Relaxed structures: Hf2TiNb2N5

Biaxial strain was applied to Hf2TiNb2N5 in the (010) plane. Positive strain is tensile. Indices refer to the conventional cell of the ordered crystal (Immm). The atoms and the rest of the lattice relaxed, so that the only stress is the imposed one.

Hf2TiNb2N5 (Immm), +0.75% biaxial strain in the (010) plane, relaxed in PBEsol (VASP):
{"group": "Immm", "cell": {"a": 3.133, "b": 4.385, "c": 15.645}, "sites": [["Hf", "4i", 0, 0, 0.3049], ["N", "2b", 0, 0.5, 0.5], ["N", "4j", 0, 0.5, 0.095], ["N", "4j", 0, 0.5, 0.2985], ["Nb", "4i", 0, 0, 0.0972], ["Ti", "2c", 0, 0, 0.5]]}

Hf2TiNb2N5 (Immm), +1.5% biaxial strain in the (010) plane, relaxed in PBEsol (VASP):
{"group": "Immm", "cell": {"a": 3.156, "b": 4.373, "c": 15.762}, "sites": [["Hf", "4i", 0, 0, 0.3051], ["N", "2b", 0, 0.5, 0.5], ["N", "4j", 0, 0.5, 0.0951], ["N", "4j", 0, 0.5, 0.2983], ["Nb", "4i", 0, 0, 0.097], ["Ti", "2c", 0, 0, 0.5]]}

Hf2TiNb2N5 (Immm), +2.25% biaxial strain in the (010) plane, relaxed in PBEsol (VASP):
{"group": "Immm", "cell": {"a": 3.179, "b": 4.361, "c": 15.878}, "sites": [["Hf", "4i", 0, 0, 0.3054], ["N", "2b", 0, 0.5, 0.5], ["N", "4j", 0, 0.5, 0.0953], ["N", "4j", 0, 0.5, 0.2981], ["Nb", "4i", 0, 0, 0.0969], ["Ti", "2c", 0, 0, 0.5]]}

Hf2TiNb2N5 (Immm), +2.25% biaxial strain in the (010) plane, other dimensions held, relaxed in PBEsol (VASP):
{"group": "Immm", "cell": {"a": 3.179, "b": 4.396, "c": 15.878}, "sites": [["Hf", "4i", 0, 0, 0.3053], ["N", "2b", 0, 0.5, 0.5], ["N", "4j", 0, 0.5, 0.0954], ["N", "4j", 0, 0.5, 0.2983], ["Nb", "4i", 0, 0, 0.0967], ["Ti", "2c", 0, 0, 0.5]]}
